Relaxed structures: ZnS

Biaxial strain was applied to ZnS in the (10-10) plane. Positive strain is tensile. The atoms and the rest of the lattice relaxed, so that the only stress is the imposed one.

ZnS (P3m1), -0.5% biaxial strain in the (10-10) plane, relaxed in HSE06 (our DFT code):
{"group": "Cm", "cell": {"a": 6.669, "b": 3.816, "c": 24.961, "beta": 90.0}, "sites": [["S", "2a", 0.1677, 0.5, 0.7188], ["S", "2a", 0.1682, 0.5, 0.9688], ["S", "2a", 0.3308, 0, 0.2188], ["S", "2a", 0.3309, 0, 0.4691], ["S", "2a", 0.3367, 0, 0.844], ["S", "2a", 0.4994, 0.5, 0.594], ["S", "2a", 0.4998, 0.5, 0.0937], ["S", "2a", 0.4999, 0.5, 0.344], ["Zn", "2a", 0.0003, 0, 0.9998], ["Zn", "2a", 0.1672, 0.5, 0.6249], ["Zn", "2a", 0.1688, 0.5, 0.875], ["Zn", "2a", 0.3319, 0, 0.1248], ["Zn", "2a", 0.3321, 0, 0.3751], ["Zn", "2a", 0.3356, 0, 0.75], ["Zn", "2a", 0.4987, 0.5, 0.25], ["Zn", "2a", 0.4987, 0.5, 0.5001]]}

ZnS (P3m1), -0.5% biaxial strain in the (10-10) plane, relaxed in PBEsol (our DFT code):
{"group": "Cm", "cell": {"a": 6.583, "b": 3.766, "c": 24.661, "beta": 90.0}, "sites": [["S", "2a", 0.0004, 0, 0.6561], ["S", "2a", 0.1674, 0.5, 0.2812], ["S", "2a", 0.168, 0.5, 0.0312], ["S", "2a", 0.331, 0, 0.5309], ["S", "2a", 0.3311, 0, 0.7812], ["S", "2a", 0.3364, 0, 0.156], ["S", "2a", 0.4993, 0.5, 0.406], ["S", "2a", 0.4999, 0.5, 0.9064], ["Zn", "2a", 0, 0, 0.0002], ["Zn", "2a", 0.1672, 0.5, 0.375], ["Zn", "2a", 0.1685, 0.5, 0.125], ["Zn", "2a", 0.332, 0, 0.8752], ["Zn", "2a", 0.3325, 0, 0.6248], ["Zn", "2a", 0.3353, 0, 0.25], ["Zn", "2a", 0.4989, 0.5, 0.4998], ["Zn", "2a", 0.499, 0.5, 0.75]]}

ZnS (P3m1), -0.5% biaxial strain in the (10-10) plane, relaxed in r2SCAN (our DFT code):
{"group": "Cm", "cell": {"a": 6.623, "b": 3.789, "c": 24.811, "beta": 90.0}, "sites": [["S", "2a", 0.0001, 0, 0.6561], ["S", "2a", 0.1676, 0.5, 0.2812], ["S", "2a", 0.1681, 0.5, 0.0312], ["S", "2a", 0.3309, 0, 0.5309], ["S", "2a", 0.3309, 0, 0.7813], ["S", "2a", 0.3366, 0, 0.156], ["S", "2a", 0.4993, 0.5, 0.406], ["S", "2a", 0.4998, 0.5, 0.9064], ["Zn", "2a", 0.0002, 0, 0.0002], ["Zn", "2a", 0.1672, 0.5, 0.375], ["Zn", "2a", 0.1687, 0.5, 0.125], ["Zn", "2a", 0.3319, 0, 0.8752], ["Zn", "2a", 0.3322, 0, 0.6248], ["Zn", "2a", 0.3355, 0, 0.25], ["Zn", "2a", 0.4988, 0.5, 0.4998], ["Zn", "2a", 0.4988, 0.5, 0.75]]}

ZnS (P3m1), -0.5% biaxial strain in the (10-10) plane, relaxed in LDA (CP2K):
{"group": "Cm", "cell": {"a": 6.523, "b": 3.731, "c": 24.458, "beta": 90.0}, "sites": [["S", "2a", 0.1685, 0.5, 0.2813], ["S", "2a", 0.1686, 0.5, 0.0313], ["S", "2a", 0.33, 0, 0.7814], ["S", "2a", 0.3303, 0, 0.5308], ["S", "2a", 0.3376, 0, 0.1561], ["S", "2a", 0.4993, 0.5, 0.6561], ["S", "2a", 0.4995, 0.5, 0.9066], ["S", "2a", 0.4997, 0.5, 0.406], ["Zn", "2a", 0.0006, 0, 0.0003], ["Zn", "2a", 0.1677, 0.5, 0.3749], ["Zn", "2a", 0.1697, 0.5, 0.1249], ["Zn", "2a", 0.3313, 0, 0.6247], ["Zn", "2a", 0.3314, 0, 0.8753], ["Zn", "2a", 0.3365, 0, 0.25], ["Zn", "2a", 0.4978, 0.5, 0.7499], ["Zn", "2a", 0.4982, 0.5, 0.4996]]}

ZnS (P3m1), -1% biaxial strain in the (10-10) plane, relaxed in LDA (CP2K):
{"group": "Cm", "cell": {"a": 6.552, "b": 3.712, "c": 24.335, "beta": 90.0}, "sites": [["S", "2a", 0.1695, 0.5, 0.2811], ["S", "2a", 0.1704, 0.5, 0.0312], ["S", "2a", 0.3272, 0, 0.7812], ["S", "2a", 0.3276, 0, 0.5307], ["S", "2a", 0.3411, 0, 0.156], ["S", "2a", 0.499, 0.5, 0.656], ["S", "2a", 0.4991, 0.5, 0.4058], ["S", "2a", 0.4993, 0.5, 0.9065], ["Zn", "2a", 0.0012, 0, 0.0004], ["Zn", "2a", 0.1685, 0.5, 0.3751], ["Zn", "2a", 0.1719, 0.5, 0.1251], ["Zn", "2a", 0.3298, 0, 0.6248], ["Zn", "2a", 0.33, 0, 0.8754], ["Zn", "2a", 0.3387, 0, 0.2501], ["Zn", "2a", 0.4964, 0.5, 0.7501], ["Zn", "2a", 0.4968, 0.5, 0.4997]]}

ZnS (P3m1), -1.5% biaxial strain in the (10-10) plane, relaxed in HSE06 (our DFT code):
{"group": "Cm", "cell": {"a": 6.725, "b": 3.777, "c": 24.71, "beta": 90.0}, "sites": [["S", "2a", 0.1702, 0.5, 0.281], ["S", "2a", 0.1713, 0.5, 0.031], ["S", "2a", 0.3255, 0, 0.781], ["S", "2a", 0.3257, 0, 0.5306], ["S", "2a", 0.3437, 0, 0.1558], ["S", "2a", 0.4981, 0.5, 0.4058], ["S", "2a", 0.4993, 0.5, 0.9061], ["S", "2a", 0.4995, 0.5, 0.6558], ["Zn", "2a", 0.001, 0, 0.0004], ["Zn", "2a", 0.1684, 0.5, 0.3753], ["Zn", "2a", 0.1735, 0.5, 0.1253], ["Zn", "2a", 0.329, 0, 0.8754], ["Zn", "2a", 0.3293, 0, 0.6251], ["Zn", "2a", 0.3404, 0, 0.2502], ["Zn", "2a", 0.4958, 0.5, 0.7502], ["Zn", "2a", 0.4959, 0.5, 0.5001]]}

ZnS (P3m1), -1.5% biaxial strain in the (10-10) plane, relaxed in PBEsol (our DFT code):
{"group": "Cm", "cell": {"a": 6.641, "b": 3.728, "c": 24.413, "beta": 90.0}, "sites": [["S", "2a", 0.1701, 0.5, 0.281], ["S", "2a", 0.1714, 0.5, 0.031], ["S", "2a", 0.3253, 0, 0.781], ["S", "2a", 0.3254, 0, 0.5306], ["S", "2a", 0.344, 0, 0.1558], ["S", "2a", 0.498, 0.5, 0.4058], ["S", "2a", 0.4994, 0.5, 0.9062], ["S", "2a", 0.4998, 0.5, 0.6558], ["Zn", "2a", 0.0009, 0, 0.0005], ["Zn", "2a", 0.1685, 0.5, 0.3753], ["Zn", "2a", 0.1735, 0.5, 0.1252], ["Zn", "2a", 0.329, 0, 0.8755], ["Zn", "2a", 0.3294, 0, 0.625], ["Zn", "2a", 0.3405, 0, 0.2502], ["Zn", "2a", 0.4957, 0.5, 0.7502], ["Zn", "2a", 0.4959, 0.5, 0.5]]}

ZnS (P3m1), -1.5% biaxial strain in the (10-10) plane, relaxed in r2SCAN (our DFT code):
{"group": "Cm", "cell": {"a": 6.679, "b": 3.751, "c": 24.562, "beta": 90.0}, "sites": [["S", "2a", 0.1702, 0.5, 0.281], ["S", "2a", 0.1714, 0.5, 0.031], ["S", "2a", 0.3254, 0, 0.7811], ["S", "2a", 0.3255, 0, 0.5306], ["S", "2a", 0.344, 0, 0.1558], ["S", "2a", 0.4981, 0.5, 0.4058], ["S", "2a", 0.4992, 0.5, 0.9062], ["S", "2a", 0.4996, 0.5, 0.6558], ["Zn", "2a", 0.001, 0, 0.0005], ["Zn", "2a", 0.1685, 0.5, 0.3752], ["Zn", "2a", 0.1736, 0.5, 0.1252], ["Zn", "2a", 0.3289, 0, 0.8755], ["Zn", "2a", 0.3293, 0, 0.625], ["Zn", "2a", 0.3406, 0, 0.2502], ["Zn", "2a", 0.4957, 0.5, 0.7502], ["Zn", "2a", 0.4958, 0.5, 0.5]]}

ZnS (P3m1), -1.5% biaxial strain in the (10-10) plane, relaxed in LDA (CP2K):
{"group": "Cm", "cell": {"a": 6.581, "b": 3.694, "c": 24.213, "beta": 90.0}, "sites": [["S", "2a", 0.1702, 0.5, 0.281], ["S", "2a", 0.1719, 0.5, 0.0311], ["S", "2a", 0.3249, 0, 0.7811], ["S", "2a", 0.3251, 0, 0.5305], ["S", "2a", 0.3443, 0, 0.1558], ["S", "2a", 0.4983, 0.5, 0.4057], ["S", "2a", 0.4993, 0.5, 0.6558], ["S", "2a", 0.4993, 0.5, 0.9063], ["Zn", "2a", 0.0014, 0, 0.0005], ["Zn", "2a", 0.169, 0.5, 0.3752], ["Zn", "2a", 0.1737, 0.5, 0.1252], ["Zn", "2a", 0.3288, 0, 0.8755], ["Zn", "2a", 0.3288, 0, 0.6249], ["Zn", "2a", 0.3407, 0, 0.2502], ["Zn", "2a", 0.4953, 0.5, 0.7502], ["Zn", "2a", 0.4956, 0.5, 0.4998]]}

ZnS (P3m1), -1.5% biaxial strain in the (10-10) plane, other dimensions held, relaxed in HSE06 (our DFT code):
{"group": "Cm", "cell": {"a": 6.642, "b": 3.777, "c": 24.71, "beta": 90.0}, "sites": [["S", "2a", 0.1685, 0.5, 0.2811], ["S", "2a", 0.1692, 0.5, 0.0311], ["S", "2a", 0.329, 0, 0.7811], ["S", "2a", 0.3291, 0, 0.5308], ["S", "2a", 0.3391, 0, 0.1559], ["S", "2a", 0.4989, 0.5, 0.4059], ["S", "2a", 0.4996, 0.5, 0.9063], ["S", "2a", 0.4999, 0.5, 0.656], ["Zn", "2a", 0.0005, 0, 0.0003], ["Zn", "2a", 0.1677, 0.5, 0.3751], ["Zn", "2a", 0.1704, 0.5, 0.1251], ["Zn", "2a", 0.3309, 0, 0.8753], ["Zn", "2a", 0.3312, 0, 0.6249], ["Zn", "2a", 0.3372, 0, 0.2501], ["Zn", "2a", 0.4977, 0.5, 0.7501], ["Zn", "2a", 0.4978, 0.5, 0.5]]}

ZnS (P3m1), -1.5% biaxial strain in the (10-10) plane, other dimensions held, relaxed in PBEsol (our DFT code):
{"group": "Cm", "cell": {"a": 6.556, "b": 3.728, "c": 24.413, "beta": 90.0}, "sites": [["S", "2a", 0.0008, 0, 0.656], ["S", "2a", 0.1679, 0.5, 0.2812], ["S", "2a", 0.1688, 0.5, 0.0311], ["S", "2a", 0.3293, 0, 0.5308], ["S", "2a", 0.3295, 0, 0.7812], ["S", "2a", 0.3385, 0, 0.156], ["S", "2a", 0.4988, 0.5, 0.4059], ["S", "2a", 0.4998, 0.5, 0.9064], ["Zn", "2a", 0.1676, 0.5, 0.3751], ["Zn", "2a", 0.1697, 0.5, 0.125], ["Zn", "2a", 0.331, 0, 0.8753], ["Zn", "2a", 0.332, 0, 0.6248], ["Zn", "2a", 0.3366, 0, 0.2501], ["Zn", "2a", 0.4982, 0.5, 0.4998], ["Zn", "2a", 0.4983, 0.5, 0.7501], ["Zn", "2a", 0.5, 0.5, 0.0003]]}

ZnS (P3m1), -1.5% biaxial strain in the (10-10) plane, other dimensions held, relaxed in r2SCAN (our DFT code):
{"group": "Cm", "cell": {"a": 6.596, "b": 3.751, "c": 24.562, "beta": 90.0}, "sites": [["S", "2a", 0.0002, 0, 0.656], ["S", "2a", 0.1683, 0.5, 0.2812], ["S", "2a", 0.1691, 0.5, 0.0311], ["S", "2a", 0.3291, 0, 0.5308], ["S", "2a", 0.3292, 0, 0.7812], ["S", "2a", 0.3389, 0, 0.156], ["S", "2a", 0.4988, 0.5, 0.4059], ["S", "2a", 0.4996, 0.5, 0.9064], ["Zn", "2a", 0.0003, 0, 0.0003], ["Zn", "2a", 0.1676, 0.5, 0.3751], ["Zn", "2a", 0.1701, 0.5, 0.125], ["Zn", "2a", 0.3309, 0, 0.8753], ["Zn", "2a", 0.3315, 0, 0.6248], ["Zn", "2a", 0.3371, 0, 0.2501], ["Zn", "2a", 0.4979, 0.5, 0.4998], ["Zn", "2a", 0.498, 0.5, 0.7501]]}

ZnS (P3m1), -1.5% biaxial strain in the (10-10) plane, other dimensions held, relaxed in LDA (CP2K):
{"group": "Cm", "cell": {"a": 6.495, "b": 3.694, "c": 24.213, "beta": 90.0}, "sites": [["S", "2a", 0.1692, 0.5, 0.2812], ["S", "2a", 0.1697, 0.5, 0.0312], ["S", "2a", 0.3282, 0, 0.7813], ["S", "2a", 0.3285, 0, 0.5307], ["S", "2a", 0.3399, 0, 0.156], ["S", "2a", 0.4992, 0.5, 0.656], ["S", "2a", 0.4993, 0.5, 0.9065], ["S", "2a", 0.4993, 0.5, 0.4059], ["Zn", "2a", 0.0008, 0, 0.0004], ["Zn", "2a", 0.1682, 0.5, 0.375], ["Zn", "2a", 0.1711, 0.5, 0.125], ["Zn", "2a", 0.3304, 0, 0.6247], ["Zn", "2a", 0.3305, 0, 0.8754], ["Zn", "2a", 0.338, 0, 0.2501], ["Zn", "2a", 0.4969, 0.5, 0.75], ["Zn", "2a", 0.4973, 0.5, 0.4997]]}
